Relaxed structures: FeOCl

In FeOCl, one Cl atom in 12 was replaced by S or Se. All runs used one cell of 36 atoms, in which the atoms and the lattice relaxed.

S substituting for Cl in FeOCl (P2/c), 1 in 12, spin-polarized, relaxed in rVV10:
36
Lattice="-0.1098 -0.0011 -7.2571 -0.0305 7.7786 0.0014 10.1718 -0.0364 -3.6485" pbc="T T T"
Fe 6.738 0.966 -9.104
Cl 4.988 2.579 -9.059
Cl 8.402 2.611 -9.057
O 8.285 7.308 -9.102
O 3.218 0.385 -7.261
O 6.642 0.379 -7.271
O 10.021 0.403 -7.266
Cl 6.724 5.123 -7.271
S -0.045 5.298 -7.268
Fe 1.59 6.675 -7.267
Fe 5.027 6.761 -7.273
Fe 8.425 6.778 -7.274
Cl 3.337 5.117 -7.25
Fe 3.349 0.932 -5.462
Fe -0.039 0.988 -5.463
Cl 1.654 2.623 -5.456
Cl 5.054 2.564 -5.472
Cl 8.454 2.607 -5.486
O 1.481 7.346 -5.464
Fe 6.802 0.934 -5.449
O 4.922 7.303 -5.446
O 8.316 7.295 -5.428
O 9.98 0.537 -3.658
O 3.242 0.414 -3.629
O 6.607 0.467 -3.626
Cl -0.051 5.155 -3.625
Cl 3.373 5.153 -3.641
Cl 6.843 5.179 -3.636
Fe 8.623 6.722 -3.649
Fe 1.655 6.783 -3.636
Fe 5.109 6.765 -3.641
Fe 3.402 0.931 -1.812
Fe 0.031 1.022 -1.82
Cl 1.717 2.637 -1.811
O 1.56 7.345 -1.782
O 4.962 7.292 -1.814

Se substituting for Cl in FeOCl (P2/c), 1 in 12, spin-polarized, relaxed in rVV10:
36
Lattice="-0.1207 -0.0044 -7.3163 -0.0403 7.8078 0.0051 10.1487 -0.0498 -3.6645" pbc="T T T"
Fe 6.664 0.95 -9.155
Cl 8.358 2.6 -9.105
O 8.291 7.364 -9.138
O 3.233 0.343 -7.328
O 6.647 0.379 -7.322
O 10.085 0.362 -7.318
Cl 3.315 5.124 -7.306
Cl 6.684 5.146 -7.312
Cl 10.055 5.118 -7.315
Se -0.057 5.223 -7.316
Fe 1.608 6.75 -7.317
Fe 4.972 6.789 -7.321
Fe 8.363 6.811 -7.318
Fe 3.297 0.912 -5.489
Fe 6.72 0.936 -5.492
Fe -0.071 0.981 -5.501
Cl 1.625 2.624 -5.495
Cl 4.997 2.571 -5.496
Cl 8.404 2.615 -5.512
O 4.944 7.345 -5.476
O 1.521 7.367 -5.518
O 8.347 7.377 -5.491
O 3.268 0.384 -3.654
O 6.706 0.408 -3.654
O 10.02 0.499 -3.661
Cl 3.319 5.163 -3.661
Cl 6.789 5.175 -3.658
Fe 5.041 6.782 -3.662
Fe 8.467 6.846 -3.66
Fe 1.593 6.807 -3.649
Fe 3.375 0.912 -1.836
Fe -0.034 1.019 -1.833
Cl 1.689 2.612 -1.83
Cl 5.061 2.585 -1.83
O 1.602 7.347 -1.78
O 5.002 7.342 -1.835
